Relaxed structures: Ti3Nb2

One point defect at a time was put into Ti3Nb2: Ti vacancy (next to 5 Nb and 5 Ti); Nb vacancy; H interstitial. The perfect cell has 25 atoms. Its lattice was held, and the atoms relaxed.

A neutral Ti vacancy (next to 5 Nb and 5 Ti) in Ti3Nb2 (I4/mmm), 25-atom cell, relaxed in r2SCAN:
{"group": "I4", "cell": {"a": 7.71, "c": 14.639}, "sites": [["Nb", "2a", 0, 0, 0.6032], ["Nb", "2a", 0, 0, 0.7767], ["Nb", "8c", 0.0961, 0.6906, 0.3071], ["Nb", "8c", 0.1045, 0.7382, 0.0917], ["Ti", "2a", 0, 0, 0.2106], ["Ti", "2a", 0, 0, 0.4026], ["Ti", "8c", 0.0688, 0.6883, 0.5005], ["Ti", "8c", 0.0978, 0.679, 0.699], ["Ti", "8c", 0.1001, 0.7442, 0.9029]]}

A neutral Ti vacancy (next to 5 Nb and 5 Ti) in Ti3Nb2 (I4/mmm), 25-atom cell, relaxed in PBEsol:
{"group": "I4", "cell": {"a": 7.618, "c": 14.489}, "sites": [["Nb", "2a", 0, 0, 0.6005], ["Nb", "2a", 0, 0, 0.7805], ["Nb", "8c", 0.0973, 0.6907, 0.3063], ["Nb", "8c", 0.1051, 0.7346, 0.092], ["Ti", "2a", 0, 0, 0.2086], ["Ti", "2a", 0, 0, 0.403], ["Ti", "8c", 0.0708, 0.6903, 0.5008], ["Ti", "8c", 0.0979, 0.6825, 0.6988], ["Ti", "8c", 0.1009, 0.741, 0.9036]]}

A neutral Nb vacancy in Ti3Nb2 (I4/mmm), 25-atom cell, relaxed in r2SCAN:
{"group": "I4", "cell": {"a": 7.71, "c": 14.639}, "sites": [["Nb", "2a", 0, 0, 0.5747], ["Nb", "8c", 0.0647, 0.688, 0.301], ["Nb", "8c", 0.0934, 0.6868, 0.109], ["Ti", "2a", 0, 0, 0.0231], ["Ti", "2a", 0, 0, 0.2054], ["Ti", "2a", 0, 0, 0.4024], ["Ti", "8c", 0.0953, 0.6731, 0.4947], ["Ti", "8c", 0.1038, 0.7539, 0.8913], ["Ti", "8c", 0.1052, 0.7522, 0.7019]]}

A neutral Nb vacancy in Ti3Nb2 (I4/mmm), 25-atom cell, relaxed in PBEsol:
{"group": "I4", "cell": {"a": 7.618, "c": 14.489}, "sites": [["Nb", "2a", 0, 0, 0.5777], ["Nb", "8c", 0.0672, 0.6894, 0.3018], ["Nb", "8c", 0.0961, 0.6892, 0.107], ["Ti", "2a", 0, 0, 0.0213], ["Ti", "2a", 0, 0, 0.2049], ["Ti", "2a", 0, 0, 0.4014], ["Ti", "8c", 0.0953, 0.677, 0.4955], ["Ti", "8c", 0.1052, 0.7456, 0.702], ["Ti", "8c", 0.106, 0.7504, 0.8917]]}

A neutral H interstitial in Ti3Nb2 (I4/mmm), 25-atom cell, relaxed in r2SCAN:
{"group": "I-4", "cell": {"a": 7.71, "c": 14.639}, "sites": [["H", "2c", 0, 0.5, 0.25], ["Nb", "4e", 0, 0, 0.3901], ["Nb", "8g", 0.099, 0.7028, 0.0896], ["Nb", "8g", 0.1009, 0.6985, 0.8967], ["Ti", "2a", 0, 0, 0], ["Ti", "4e", 0, 0, 0.1982], ["Ti", "8g", 0.0945, 0.6947, 0.3085], ["Ti", "8g", 0.0984, 0.7071, 0.5023], ["Ti", "8g", 0.1085, 0.7026, 0.7002]]}

A neutral H interstitial in Ti3Nb2 (I4/mmm), 25-atom cell, relaxed in PBEsol:
{"group": "I-4", "cell": {"a": 7.618, "c": 14.489}, "sites": [["H", "2c", 0, 0.5, 0.25], ["Nb", "4e", 0, 0, 0.3936], ["Nb", "8g", 0.1, 0.7023, 0.0932], ["Nb", "8g", 0.1002, 0.6997, 0.8952], ["Ti", "2a", 0, 0, 0], ["Ti", "4e", 0, 0, 0.1995], ["Ti", "8g", 0.0962, 0.697, 0.3077], ["Ti", "8g", 0.0999, 0.7031, 0.5022], ["Ti", "8g", 0.1057, 0.7022, 0.7005]]}
